Relaxed structures: SrAs

Films of SrAs with (11-20) faces were cut to different thicknesses. Each has the bulk's composition, and bare surfaces. The in-plane lattice was held at the bulk's, and all atoms relaxed.

The (11-20) surface of SrAs (P-6m2), 7.2 Å film, relaxed in r2SCAN:
12
Lattice="6.0931 0 0 0 8.4108 0 0 0 17.8099" pbc="T T F"
As 1.25 7.035 6.53
As 4.843 7.035 6.53
Sr 3.047 1.026 6.617
Sr 0 4.344 6.76
Sr 0 0.169 8.905
As 1.695 2.824 8.905
As 4.398 2.824 8.905
Sr 3.047 5.768 8.905
Sr 0 4.344 11.05
Sr 3.047 1.026 11.193
As 1.25 7.035 11.28
As 4.843 7.035 11.28

The (11-20) surface of SrAs (P-6m2), 7.2 Å film, relaxed in PBEsol:
12
Lattice="5.9686 0 0 0 8.3309 0 0 0 17.8099" pbc="T T F"
Sr 2.984 1.063 6.623
As 1.248 6.962 6.552
As 4.72 6.962 6.552
Sr 0 4.281 6.737
Sr 0 0.167 8.905
As 1.631 2.8 8.905
As 4.338 2.8 8.905
Sr 2.984 5.682 8.905
Sr 0 4.281 11.073
Sr 2.984 1.063 11.187
As 1.248 6.962 11.258
As 4.72 6.962 11.258

The (11-20) surface of SrAs (P-6m2), 9.6 Å film, relaxed in r2SCAN:
16
Lattice="6.0931 0 0 0 8.4108 0 0 0 20.2149" pbc="T T F"
Sr 3.047 0.957 6.546
Sr 0 4.347 6.681
As 1.241 7.035 6.677
As 4.852 7.035 6.677
As 1.779 2.812 8.732
As 4.314 2.812 8.732
Sr 3.047 5.746 8.852
Sr 0 0.097 9.132
Sr 0 4.302 11.083
Sr 3.047 1.541 11.363
As 1.779 7.017 11.483
As 4.314 7.017 11.483
Sr 0 0.141 13.534
As 1.241 2.829 13.538
As 4.852 2.829 13.538
Sr 3.047 5.162 13.669

The (11-20) surface of SrAs (P-6m2), 9.6 Å film, relaxed in PBEsol:
16
Lattice="5.9686 0 0 0 8.3309 0 0 0 20.2149" pbc="T T F"
Sr 2.984 1.002 6.588
Sr 0 4.286 6.68
As 1.238 6.963 6.697
As 4.731 6.963 6.697
As 1.689 2.784 8.759
As 4.28 2.784 8.759
Sr 2.984 5.665 8.888
Sr 0 0.1 9.148
Sr 0 4.266 11.066
Sr 2.984 1.499 11.327
As 1.689 6.949 11.456
As 4.28 6.949 11.456
Sr 0 0.121 13.535
As 1.238 2.798 13.518
As 4.731 2.798 13.518
Sr 2.984 5.167 13.627

The (11-20) surface of SrAs (P-6m2), 12.0 Å film, relaxed in r2SCAN:
20
Lattice="6.0931 0 0 0 8.4108 0 0 0 22.6198" pbc="T T F"
Sr 3.047 0.983 6.527
As 1.258 7.03 6.551
As 4.835 7.03 6.551
Sr 0 4.367 6.772
As 1.787 2.816 8.836
As 4.306 2.816 8.836
Sr 0 0.14 8.922
Sr 3.047 5.793 8.899
Sr 3.047 1.254 11.31
Sr 0 4.109 11.31
As 1.274 6.996 11.31
As 4.819 6.996 11.31
Sr 0 0.14 13.697
Sr 3.047 5.793 13.721
As 1.787 2.816 13.784
As 4.306 2.816 13.784
Sr 0 4.367 15.848
Sr 3.047 0.983 16.093
As 1.258 7.03 16.068
As 4.835 7.03 16.068

The (11-20) surface of SrAs (P-6m2), 12.0 Å film, relaxed in PBEsol:
20
Lattice="5.9686 0 0 0 8.3309 0 0 0 22.6198" pbc="T T F"
Sr 2.984 1.033 6.59
As 1.254 6.96 6.588
As 4.715 6.96 6.588
Sr 0 4.298 6.775
As 1.694 2.792 8.866
As 4.274 2.792 8.866
Sr 2.984 5.697 8.936
Sr 0 0.139 8.959
Sr 2.984 1.27 11.31
Sr 0 4.064 11.31
As 1.277 6.927 11.31
As 4.692 6.927 11.31
Sr 0 0.139 13.661
Sr 2.984 5.697 13.684
As 1.694 2.792 13.754
As 4.274 2.792 13.754
Sr 0 4.298 15.845
Sr 2.984 1.033 16.03
As 1.254 6.96 16.032
As 4.715 6.96 16.032

The (11-20) surface of SrAs (P-6m2), 14.4 Å film, relaxed in r2SCAN:
24
Lattice="6.0931 0 0 0 8.4108 0 0 0 25.0248" pbc="T T F"
Sr 3.047 0.968 6.528
As 1.254 7.029 6.616
As 4.839 7.029 6.616
Sr 0 4.359 6.743
As 1.797 2.809 8.79
As 4.296 2.809 8.79
Sr 3.047 5.806 8.932
Sr 0 0.15 8.997
Sr 0 4.156 11.118
Sr 3.047 1.328 11.398
As 1.285 7.012 11.401
As 4.808 7.012 11.401
As 1.285 2.806 13.624
As 4.808 2.806 13.624
Sr 3.047 5.533 13.626
Sr 0 8.361 13.907
Sr 0 4.355 16.028
Sr 3.047 1.601 16.092
As 1.797 7.015 16.235
As 4.296 7.015 16.235
Sr 0 0.153 18.282
As 1.254 2.823 18.408
As 4.839 2.823 18.408
Sr 3.047 5.173 18.497

The (11-20) surface of SrAs (P-6m2), 14.4 Å film, relaxed in PBEsol:
24
Lattice="5.9686 0 0 0 8.3309 0 0 0 25.0248" pbc="T T F"
Sr 2.984 1.006 6.57
As 1.251 6.957 6.657
As 4.717 6.957 6.657
Sr 0 4.299 6.76
As 1.732 2.783 8.825
As 4.237 2.783 8.825
Sr 0 0.139 9.04
Sr 2.984 5.729 8.979
Sr 0 4.125 11.154
Sr 2.984 1.317 11.401
As 1.303 6.945 11.405
As 4.665 6.945 11.405
As 1.303 2.78 13.62
As 4.665 2.78 13.62
Sr 2.984 5.483 13.623
Sr 0 8.291 13.87
Sr 2.984 1.563 16.045
Sr 0 4.305 15.985
As 1.732 6.948 16.2
As 4.237 6.948 16.2
Sr 0 0.133 18.265
As 1.251 2.792 18.368
As 4.717 2.792 18.368
Sr 2.984 5.172 18.455
